Relaxed structures: TaNbAl6

The Nb and Ta atoms of TaNbAl6 were arranged in different patterns on the sites that they share. All patterns used one cell of 24 atoms with 6 of these sites, and the atoms and the lattice relaxed.

TaNbAl6 (C2/m), C2/m order with 50% unlike pairs, relaxed in PBEsol (Quantum ESPRESSO):
{"group": "C2/m", "cell": {"a": 9.349, "b": 3.821, "c": 7.651, "beta": 114.16}, "sites": [["Al", "4i", 0.0003, 0.5, 0.7508], ["Al", "4i", 0.2497, 0.5, 0.6244], ["Al", "4i", 0.2497, 0, 0.8745], ["Nb", "2a", 0, 0, 0], ["Ta", "2c", 0, 0, 0.5]]}

TaNbAl6 (C2/m), C2/m order with 83% unlike pairs, relaxed in PBEsol (Quantum ESPRESSO):
{"group": "C2/m", "cell": {"a": 9.347, "b": 11.467, "c": 7.65, "beta": 114.16}, "sites": [["Al", "4i", 0.0002, 0, 0.7496], ["Al", "4i", 0.2496, 0, 0.1249], ["Al", "4i", 0.2497, 0.5, 0.3751], ["Al", "8j", 0.0003, 0.3333, 0.2502], ["Al", "8j", 0.25, 0.3334, 0.6252], ["Al", "8j", 0.25, 0.3333, 0.1246], ["Nb", "2b", 0, 0.5, 0], ["Nb", "4h", 0, 0.1665, 0.5], ["Ta", "2d", 0, 0.5, 0.5], ["Ta", "4g", 0, 0.1669, 0]]}
